Relaxed structures: BaZn2Sb2

The amount of K in BaZn2Sb2 was varied, by putting it in place of one Ba atom in cells of 40 and 20 atoms. In each cell the atoms and the lattice relaxed.

BaZn2Sb2 (Pnma), relaxed in SG4 (VASP):
{"group": "Pnma", "cell": {"a": 10.318, "b": 4.499, "c": 11.484}, "sites": [["Ba", "4c", 0.247, 0.25, 0.8217], ["Sb", "4c", 0.0317, 0.75, 0.6631], ["Sb", "4c", 0.1493, 0.75, 0.0349], ["Zn", "4c", 0.0561, 0.25, 0.1216], ["Zn", "4c", 0.0939, 0.25, 0.5445]]}

BaZn2Sb2 (Pnma), relaxed in r2SCAN+rVV10 (our DFT code):
{"group": "Pnma", "cell": {"a": 10.517, "b": 4.511, "c": 11.545}, "sites": [["Ba", "4c", 0.2448, 0.25, 0.8239], ["Sb", "4c", 0.0238, 0.75, 0.6605], ["Sb", "4c", 0.1491, 0.75, 0.0383], ["Zn", "4c", 0.0513, 0.25, 0.1206], ["Zn", "4c", 0.0982, 0.25, 0.5494]]}

BaZn2Sb2 (Pnma), relaxed in HSE06 (our DFT code):
{"group": "Pnma", "cell": {"a": 10.662, "b": 4.523, "c": 11.671}, "sites": [["Ba", "4c", 0.2465, 0.25, 0.8212], ["Sb", "4c", 0.0232, 0.75, 0.6625], ["Sb", "4c", 0.1517, 0.75, 0.0359], ["Zn", "4c", 0.0528, 0.25, 0.1181], ["Zn", "4c", 0.0967, 0.25, 0.5489]]}

K substituting for Ba in BaZn2Sb2 (Pnma), 12.5% K, relaxed in r2SCAN (our DFT code):
40
Lattice="0 -9.0147 0 10.6376 0 -0.0183 -0.0202 4.5074 11.6159" pbc="T T T"
Sb 1.553 -5.631 0.459
Sb 1.553 -1.13 0.459
Zn 4.229 -5.643 0.57
Zn 4.229 -1.119 0.57
Zn 0.507 -7.888 1.411
Zn 0.471 -3.381 1.421
Sb 5.074 -7.888 1.847
Sb 5.077 -3.381 1.813
Ba 8.025 -5.627 2.03
Ba 8.025 -1.134 2.03
Ba 2.712 -5.63 3.766
Ba 2.712 -1.132 3.766
Sb 10.381 1.127 3.941
Sb 10.396 -3.381 3.968
Zn 5.851 -3.381 4.361
Zn 5.837 1.127 4.401
Zn 9.556 -5.647 5.245
Zn 9.556 -1.114 5.245
Sb 6.885 -5.632 5.342
Sb 6.885 -1.129 5.342
Sb 3.77 -3.381 6.249
Sb 3.731 1.127 6.254
Zn 1.098 -3.381 6.394
Zn 1.05 1.127 6.384
Zn 4.824 -5.645 7.205
Zn 4.824 -1.116 7.205
Sb 0.261 -5.621 7.652
Sb 0.261 -1.14 7.652
Ba 7.905 -3.381 7.831
K 7.935 1.127 7.827
Ba 2.591 -3.381 9.57
Ba 2.581 1.127 9.572
Sb 5.51 -1.127 9.778
Sb 5.51 3.381 9.778
Zn 10.085 -1.121 10.167
Zn 10.085 3.375 10.167
Zn 6.346 -3.381 11.023
Zn 6.386 1.127 10.973
Sb 9.032 -3.381 11.142
Sb 9.05 1.127 11.139

K substituting for Ba in BaZn2Sb2 (Pnma), 12.5% K, relaxed in PBEsol (our DFT code):
40
Lattice="0 -8.927 0 10.4553 0 -0.0198 -0.0217 4.4635 11.5092" pbc="T T T"
Sb 1.523 -5.577 0.432
Sb 1.523 -1.118 0.432
Zn 4.171 -5.591 0.539
Zn 4.171 -1.104 0.539
Zn 0.518 -7.811 1.408
Zn 0.49 -3.348 1.418
Sb 4.957 -7.811 1.845
Sb 4.956 -3.348 1.808
Ba 7.88 -5.573 2.025
Ba 7.88 -1.123 2.025
Ba 2.657 -5.576 3.714
Ba 2.657 -1.119 3.714
Sb 10.187 -3.348 3.914
Sb 10.167 1.116 3.889
Zn 5.772 -3.348 4.308
Zn 5.759 1.116 4.351
Zn 9.414 -5.588 5.22
Zn 9.414 -1.107 5.22
Sb 6.767 -5.575 5.312
Sb 6.767 -1.12 5.312
Sb 3.708 -3.348 6.165
Sb 3.666 1.116 6.173
Zn 1.061 -3.348 6.303
Zn 1.012 1.116 6.296
Zn 4.714 -5.588 7.146
Zn 4.714 -1.107 7.146
Sb 0.294 -5.565 7.598
Sb 0.294 -1.13 7.598
Ba 7.773 -3.348 7.775
K 7.808 1.116 7.77
Ba 2.554 -3.348 9.465
Ba 2.542 1.116 9.469
Sb 5.442 -1.115 9.674
Sb 5.442 3.347 9.674
Zn 9.89 -1.113 10.065
Zn 9.89 3.345 10.065
Zn 6.214 -3.348 10.948
Zn 6.255 1.116 10.912
Sb 8.873 -3.348 11.061
Sb 8.896 1.116 11.059

K substituting for Ba in BaZn2Sb2 (Pnma), 12.5% K, relaxed in SG4 (VASP):
40
Lattice="0 -8.9511 0 10.356 0 -0.0174 -0.0189 4.4756 11.5208" pbc="T T T"
Sb 1.51 -5.591 0.429
Sb 1.51 -1.123 0.429
Zn 4.161 -5.607 0.522
Zn 4.161 -1.107 0.522
Zn 0.534 -7.832 1.41
Zn 0.505 -3.357 1.422
Sb 4.877 -3.357 1.826
Sb 4.88 -7.832 1.86
Ba 7.808 -5.588 2.028
Ba 7.808 -1.126 2.028
Ba 2.636 -5.59 3.717
Ba 2.636 -1.123 3.717
Sb 10.062 -3.357 3.908
Sb 10.043 1.119 3.88
Zn 5.737 -3.357 4.313
Zn 5.72 1.119 4.352
Zn 9.352 -5.604 5.241
Zn 9.352 -1.109 5.241
Sb 6.702 -5.592 5.321
Sb 6.702 -1.122 5.321
Sb 3.673 -3.357 6.171
Sb 3.629 1.119 6.175
Zn 1.023 -3.357 6.296
Zn 0.975 1.119 6.285
Zn 4.65 -5.604 7.156
Zn 4.65 -1.109 7.156
Sb 0.319 -5.582 7.618
Sb 0.319 -1.132 7.618
Ba 7.696 -3.357 7.782
K 7.731 1.119 7.784
Ba 2.531 -3.357 9.478
Ba 2.518 1.119 9.481
Sb 5.428 -1.116 9.671
Sb 5.428 3.354 9.671
Zn 9.783 -1.117 10.076
Zn 9.783 3.354 10.076
Zn 6.131 -3.357 10.978
Zn 6.169 1.119 10.955
Sb 8.793 -3.357 11.077
Sb 8.816 1.119 11.078

K substituting for Ba in BaZn2Sb2 (Pnma), 12.5% K, relaxed in r2SCAN+rVV10 (our DFT code):
40
Lattice="0 -8.9646 0 10.5389 0 -0.0169 -0.0186 4.4823 11.5709" pbc="T T T"
Sb 1.542 -5.599 0.451
Sb 1.542 -1.124 0.451
Zn 4.202 -5.611 0.558
Zn 4.202 -1.112 0.558
Zn 0.509 -7.844 1.404
Zn 0.473 -3.362 1.415
Sb 5.018 -7.844 1.848
Sb 5.023 -3.362 1.817
Ba 7.954 -5.596 2.028
Ba 7.954 -1.128 2.028
Ba 2.691 -5.597 3.747
Ba 2.691 -1.126 3.747
Sb 10.293 -3.362 3.946
Sb 10.278 1.121 3.917
Zn 5.805 -3.362 4.347
Zn 5.787 1.121 4.384
Zn 9.48 -5.616 5.233
Zn 9.48 -1.107 5.233
Sb 6.824 -5.604 5.328
Sb 6.824 -1.12 5.328
Sb 3.733 -3.362 6.222
Sb 3.692 1.121 6.225
Zn 1.027 1.121 6.35
Zn 1.075 -3.362 6.363
Zn 4.773 -5.615 7.178
Zn 4.773 -1.109 7.178
Sb 0.264 -5.592 7.631
Sb 0.264 -1.132 7.631
Ba 7.829 -3.362 7.807
K 7.857 1.121 7.806
Ba 2.567 -3.362 9.529
Ba 2.557 1.121 9.53
Sb 5.472 -1.12 9.731
Sb 5.472 3.361 9.731
Zn 9.986 -1.116 10.129
Zn 9.986 3.357 10.129
Zn 6.317 1.121 10.944
Zn 6.277 -3.362 10.991
Sb 8.947 -3.362 11.106
Sb 8.965 1.121 11.101

K substituting for Ba in BaZn2Sb2 (Pnma), 12.5% K, relaxed in HSE06 (our DFT code):
40
Lattice="0 -9.0314 0 10.6574 0 -0.0165 -0.0182 4.5157 11.6783" pbc="T T T"
Sb 1.58 -5.642 0.445
Sb 1.58 -1.132 0.445
Zn 4.263 -5.656 0.564
Zn 4.263 -1.117 0.564
Zn 0.526 -7.902 1.397
Zn 0.496 -3.387 1.41
Sb 5.083 -3.387 1.845
Sb 5.082 -7.902 1.889
Ba 8.036 -5.637 2.067
Ba 8.036 -1.136 2.067
Ba 2.717 -5.64 3.759
Ba 2.717 -1.134 3.759
Sb 10.396 1.129 3.94
Sb 10.415 -3.387 3.967
Zn 5.882 -3.387 4.395
Zn 5.874 1.129 4.449
Zn 9.604 -5.656 5.289
Zn 9.604 -1.118 5.289
Sb 6.921 -5.636 5.386
Sb 6.921 -1.137 5.386
Sb 3.757 -3.387 6.26
Sb 3.715 1.129 6.269
Zn 1.075 -3.387 6.419
Zn 1.023 1.129 6.413
Zn 4.811 -5.655 7.224
Zn 4.811 -1.118 7.224
Sb 0.27 -5.629 7.718
Sb 0.27 -1.145 7.718
Ba 7.92 -3.387 7.902
K 7.955 1.129 7.891
Ba 2.608 -3.387 9.6
Ba 2.598 1.129 9.605
Sb 5.519 -1.132 9.808
Sb 5.519 3.39 9.808
Zn 10.079 -1.122 10.243
Zn 10.079 3.38 10.243
Zn 6.375 1.129 11.036
Zn 6.33 -3.387 11.095
Sb 9.024 -3.387 11.221
Sb 9.048 1.129 11.226

K substituting for Ba in BaZn2Sb2 (Pnma), 25% K, relaxed in r2SCAN (our DFT code):
20
Lattice="0 -4.481 0 -10.6882 0 0.0358 0.0399 0 -11.6132" pbc="T T T"
Sb -9.115 -1.12 -11.111
Zn -6.441 -1.12 -11.027
Zn -10.213 -3.361 -10.15
Sb -5.556 -3.361 -9.771
Ba -2.593 -1.12 -9.553
Ba -7.92 -1.12 -7.817
Sb -0.226 -3.361 -7.625
Zn -4.796 -3.361 -7.225
Zn -1.081 -1.12 -6.306
Sb -3.749 -1.12 -6.242
Sb -6.865 -3.361 -5.337
Zn -9.542 -3.361 -5.21
Zn -5.757 -1.12 -4.37
Sb -10.36 -1.12 -3.942
K -2.69 -3.361 -3.761
Ba -8.071 -3.361 -2.013
Sb -5.158 -1.12 -1.782
Zn -0.518 -1.12 -1.461
Zn -4.252 -3.361 -0.604
Sb -1.579 -3.361 -0.468

K substituting for Ba in BaZn2Sb2 (Pnma), 25% K, relaxed in PBEsol (our DFT code):
20
Lattice="0 -4.4382 0 -10.529 0 0.0397 0.0439 0 -11.499" pbc="T T T"
Sb -8.985 -1.11 -11.011
Zn -6.341 -1.11 -10.931
Zn -10.046 -3.329 -10.034
Sb -5.494 -3.329 -9.665
Ba -2.555 -1.11 -9.447
Ba -7.807 -1.11 -7.751
Sb -0.255 -3.329 -7.559
Zn -4.704 -3.329 -7.166
Sb -3.691 -1.11 -6.166
Zn -1.044 -1.11 -6.224
Sb -6.755 -3.329 -5.304
Zn -9.405 -3.329 -5.186
Zn -5.695 -1.11 -4.316
Sb -10.157 -1.11 -3.889
K -2.639 -3.329 -3.713
Ba -7.942 -3.329 -1.997
Sb -5.068 -1.11 -1.768
Zn -0.515 -1.11 -1.453
Zn -4.201 -3.329 -0.564
Sb -1.553 -3.329 -0.449

K substituting for Ba in BaZn2Sb2 (Pnma), 25% K, relaxed in SG4 (VASP):
20
Lattice="0 -4.4378 0 -10.447 0 0.0339 0.0372 0 -11.5386" pbc="T T T"
Sb -8.92 -1.109 -11.067
Zn -6.272 -1.109 -10.999
Zn -9.953 -3.328 -10.067
Sb -5.487 -3.328 -9.689
Ba -2.545 -1.109 -9.482
Ba -7.755 -1.109 -7.784
Sb -0.279 -3.328 -7.599
Zn -4.664 -3.328 -7.198
Sb -3.664 -1.109 -6.185
Zn -1.014 -1.109 -6.23
Sb -6.71 -3.328 -5.334
Zn -9.362 -3.328 -5.227
Zn -5.665 -1.109 -4.333
Sb -10.057 -1.109 -3.892
K -2.618 -3.328 -3.72
Ba -7.877 -3.328 -2.013
Sb -4.994 -1.109 -1.794
Zn -0.524 -1.109 -1.461
Zn -4.195 -3.328 -0.539
Sb -1.54 -3.328 -0.436

K substituting for Ba in BaZn2Sb2 (Pnma), 25% K, relaxed in r2SCAN+rVV10 (our DFT code):
20
Lattice="0 -4.4545 0 -10.591 0 0.0333 0.0371 0 -11.5709" pbc="T T T"
Sb -9.032 -1.114 -11.081
Zn -6.373 -1.114 -10.999
Zn -10.115 -3.341 -10.116
Sb -5.516 -3.341 -9.728
Ba -2.569 -1.114 -9.513
Ba -7.849 -1.114 -7.798
Sb -0.234 -3.341 -7.607
Zn -4.75 -3.341 -7.199
Zn -1.059 -1.114 -6.277
Sb -3.711 -1.114 -6.212
Sb -6.809 -3.341 -5.323
Zn -9.471 -3.341 -5.202
Zn -5.711 -1.114 -4.354
Sb -10.262 -1.114 -3.921
K -2.669 -3.341 -3.738
Ba -7.999 -3.341 -2.012
Sb -5.098 -1.114 -1.788
Zn -0.522 -1.114 -1.457
Zn -4.224 -3.341 -0.59
Sb -1.568 -3.341 -0.461

K substituting for Ba in BaZn2Sb2 (Pnma), 25% K, relaxed in HSE06 (our DFT code):
20
Lattice="0 -4.5009 0 -10.6636 0 0.0337 0.0373 0 -11.6987" pbc="T T T"
Sb -9.079 -1.125 -11.208
Zn -6.394 -1.125 -11.111
Zn -10.159 -3.376 -10.239
Sb -5.549 -3.376 -9.82
Ba -2.592 -1.125 -9.607
Ba -7.907 -1.125 -7.898
Sb -0.224 -3.376 -7.703
Zn -4.759 -3.376 -7.27
Sb -3.722 -1.125 -6.288
Zn -1.037 -1.125 -6.348
Sb -6.872 -3.376 -5.392
Zn -9.562 -3.376 -5.244
Zn -5.768 -1.125 -4.422
Sb -10.325 -1.125 -3.943
K -2.685 -3.376 -3.774
Ba -8.045 -3.376 -2.046
Sb -5.152 -1.125 -1.82
Zn -0.557 -1.125 -1.457
Zn -4.281 -3.376 -0.609
Sb -1.596 -3.376 -0.449
